Computed properties of W3VSe4Te4 (Pmm2)

This crystal was modelled from W3MoSe4Te4 (Pmm2; itself made from WSe2 by substitution) by replacing Mo by V.

The DFT code relaxed the cell in r2SCAN+rVV10, with the DFT code's soft PAW datasets, plane waves to 500 eV, Gaussian smearing of 0.1 eV. That geometry also served for the hybrid HSE06. A copy was also relaxed with rVV10.

Computing times, on virtual CPUs of a shared AMD EPYC server
Method | k-points | One run
r2SCAN+rVV10 | 10×3×6 | 1.8 min on 2 CPUs
rVV10 | 10×3×6 | 2.1 min on 1 CPU
r2SCAN | 10×3×6 | 1.9 min on 1 CPU
HSE06 | 10×3×6 | 2.5 min on 12 CPUs
PBEsol+DMFT (w2dynamics) | 10×6×2 | not given
One run is the wall time to compute the 12-atom cell from scratch, at fixed geometry with those k-points, plus any analysis of its bands, orbitals and charges, which differs between methods. DMFT's k-points and times are for primitive cells, which can have fewer atoms, and one run covers its bands and all the iterations of its loop.

Bulk W3VSe4Te4 was computed without spin, since parallel spins gain little or nothing in it. At its relaxed geometry under rVV10, an antiparallel start keeps its moments and ends about 10 meV per magnetic atom lower, which may be the k-mesh's error, so whether it is magnetic is left open. HSE06 tends to make a metal's bands too wide and its moments too large, so a GGA is often nearer to measurement. The density of states is a broadened average over interpolated bands, and can be 20% or more from the value at the Fermi level itself.

data_W3VSe4Te4
_symmetry_space_group_name_H-M 'Pmm2'
_symmetry_Int_Tables_number 25
_cell_length_a 3.429
_cell_length_b 13.642
_cell_length_c 5.948
_cell_angle_alpha 90
_cell_angle_beta 90
_cell_angle_gamma 90
loop_
_atom_site_label
_atom_site_fract_x
_atom_site_fract_y
_atom_site_fract_z
Se1 0.5 0.1197 0.1637
Se2 0 0.379 0.3425
V1 0 0 0.2969
Te1 0.5 0.3676 0.8467
Te2 0 0.1277 0.6476
W1 0.5 0.5 0.1898
W2 0.5 0 0.8467
W3 0 0.5 0.6654

Property | r2SCAN+rVV10 | HSE06 | rVV10
Formation energy (eV/atom) | −0.387 | n/a | −0.250
Volume per atom (Å³) | 23.19 | n/a | 24.01
Bulk modulus (GPa) | n/a | n/a | 44
Density of states within 0.4 eV of E_F (states/eV per atom) | 0.27 | 0.18 | 0.35
Shear modulus (GPa) | n/a | n/a | 28
Highest phonon at Γ (cm⁻¹) | 316 | n/a | 292

It has no band gap in r2SCAN+rVV10, and the states at the Fermi level are mainly V d and W d. It has none in HSE06 either. Dynamical mean-field theory (PBEsol+DMFT in w2dynamics; U = 4.9 eV and J = 0.64 eV on V d; a static U of 3 eV on Se p and 2 eV on Te p) describes the paramagnet at 600 K. Such results depend on U and J, and some true Mott insulators stay metals. The paramagnet is a Fermi liquid. It has a mass enhancement of 1.3 and no large unscreened d moment.

At 0 K, r2SCAN+rVV10 finds no imaginary vibration at the zone centre.